Relaxed structures: Ag2CuPS4

In Ag2CuPS4, every Ag atom was replaced by Li, Na or Au. Each began in the structure of Ag2CuPS4, and the atoms and the lattice relaxed within its symmetry.

Ag2CuPS4 (I-4), relaxed in r2SCAN+D3(BJ) (our DFT code):
{"group": "I-4", "cell": {"a": 5.616, "c": 9.909}, "sites": [["Ag", "2a", 0, 0, 0], ["Ag", "2d", 0, 0.5, 0.75], ["Cu", "2b", 0, 0, 0.5], ["P", "2c", 0, 0.5, 0.25], ["S", "8g", 0.1936, 0.2693, 0.3695]]}

Ag2CuPS4 (I-4), relaxed in SCAN+rVV10 (VASP):
{"group": "I-4", "cell": {"a": 5.596, "c": 9.922}, "sites": [["Ag", "2a", 0, 0, 0], ["Ag", "2d", 0, 0.5, 0.75], ["Cu", "2b", 0, 0, 0.5], ["P", "2c", 0, 0.5, 0.25], ["S", "8g", 0.1939, 0.2696, 0.3693]]}

Li2CuPS4 (I-4), relaxed in SCAN+rVV10 (VASP):
{"group": "I-4", "cell": {"a": 5.476, "c": 9.71}, "sites": [["Cu", "2b", 0, 0, 0.5], ["Li", "2a", 0, 0, 0], ["Li", "2d", 0, 0.5, 0.75], ["P", "2c", 0, 0.5, 0.25], ["S", "8g", 0.2092, 0.2753, 0.371]]}

Li2CuPS4 (I-4), relaxed in LDA (SIESTA):
{"group": "I-4", "cell": {"a": 5.423, "c": 9.653}, "sites": [["Cu", "2b", 0, 0, 0.5], ["Li", "2a", 0, 0, 0], ["Li", "2d", 0, 0.5, 0.75], ["P", "2c", 0, 0.5, 0.25], ["S", "8g", 0.2145, 0.2716, 0.3727]]}

Na2CuPS4 (I-4), relaxed in SCAN+rVV10 (VASP):
{"group": "I-4", "cell": {"a": 6.404, "c": 7.9}, "sites": [["Cu", "2b", 0, 0, 0.5], ["Na", "2a", 0, 0, 0], ["Na", "2d", 0, 0.5, 0.75], ["P", "2c", 0, 0.5, 0.25], ["S", "8g", 0.1629, 0.285, 0.3901]]}

Na2CuPS4 (I-4), relaxed in LDA (SIESTA) (doubtful: it relaxed to a cell whose proportions differ from the given one's by over 8%):
{"group": "I-4", "cell": {"a": 6.467, "c": 7.468}, "sites": [["Cu", "2b", 0, 0, 0.5], ["Na", "2a", 0, 0, 0], ["Na", "2d", 0, 0.5, 0.75], ["P", "2c", 0, 0.5, 0.25], ["S", "8g", 0.1644, 0.2849, 0.3986]]}

Au2CuPS4 (I-4), unstable to distortion according to a learned potential, relaxed in PBEsol (our DFT code):
{"group": "I-4", "cell": {"a": 5.464, "c": 10.203}, "sites": [["Au", "2a", 0, 0, 0], ["Au", "2d", 0, 0.5, 0.75], ["Cu", "2b", 0, 0, 0.5], ["P", "2c", 0, 0.5, 0.25], ["S", "8g", 0.2048, 0.2642, 0.3699]]}

Au2CuPS4 (I-4), unstable to distortion according to a learned potential, relaxed in r2SCAN+D3(BJ) (our DFT code):
{"group": "I-4", "cell": {"a": 5.511, "c": 10.12}, "sites": [["Au", "2a", 0, 0, 0], ["Au", "2d", 0, 0.5, 0.75], ["Cu", "2b", 0, 0, 0.5], ["P", "2c", 0, 0.5, 0.25], ["S", "8g", 0.2005, 0.267, 0.369]]}

Au2CuPS4 (I-4), unstable to distortion according to a learned potential, relaxed in SCAN+rVV10 (VASP):
{"group": "I-4", "cell": {"a": 5.462, "c": 10.18}, "sites": [["Au", "2a", 0, 0, 0], ["Au", "2d", 0, 0.5, 0.75], ["Cu", "2b", 0, 0, 0.5], ["P", "2c", 0, 0.5, 0.25], ["S", "8g", 0.2032, 0.2672, 0.3689]]}

Au2CuPS4 (I-4), unstable to distortion according to a learned potential, relaxed in LDA (SIESTA):
{"group": "I-4", "cell": {"a": 5.441, "c": 10.104}, "sites": [["Au", "2a", 0, 0, 0], ["Au", "2d", 0, 0.5, 0.75], ["Cu", "2b", 0, 0, 0.5], ["P", "2c", 0, 0.5, 0.25], ["S", "8g", 0.2057, 0.2627, 0.3708]]}

Na2CuPS4 (I-4), held on the lattice of Ag2CuPS4, relaxed in r2SCAN (our DFT code):
{"group": "I-4", "cell": {"a": 5.645, "c": 10.007}, "sites": [["Cu", "2b", 0, 0, 0.5], ["Na", "2a", 0, 0, 0], ["Na", "2d", 0, 0.5, 0.75], ["P", "2c", 0, 0.5, 0.25], ["S", "8g", 0.1796, 0.2677, 0.3684]]}

Na2CuPS4 (I-4), held on the lattice of Ag2CuPS4, relaxed in PBEsol (our DFT code):
{"group": "I-4", "cell": {"a": 5.537, "c": 10.049}, "sites": [["Cu", "2b", 0, 0, 0.5], ["Na", "2a", 0, 0, 0], ["Na", "2d", 0, 0.5, 0.75], ["P", "2c", 0, 0.5, 0.25], ["S", "8g", 0.1815, 0.2646, 0.3689]]}

Na2CuPS4 (I-4), held on the lattice of Ag2CuPS4, relaxed in SCAN+rVV10 (VASP):
{"group": "I-4", "cell": {"a": 5.596, "c": 9.921}, "sites": [["Cu", "2b", 0, 0, 0.5], ["Na", "2a", 0, 0, 0], ["Na", "2d", 0, 0.5, 0.75], ["P", "2c", 0, 0.5, 0.25], ["S", "8g", 0.1808, 0.2674, 0.3684]]}

Na2CuPS4 (I-4), held on the lattice of Ag2CuPS4, relaxed in LDA (SIESTA):
{"group": "I-4", "cell": {"a": 5.493, "c": 9.999}, "sites": [["Cu", "2b", 0, 0, 0.5], ["Na", "2a", 0, 0, 0], ["Na", "2d", 0, 0.5, 0.75], ["P", "2c", 0, 0.5, 0.25], ["S", "8g", 0.1864, 0.264, 0.3696]]}
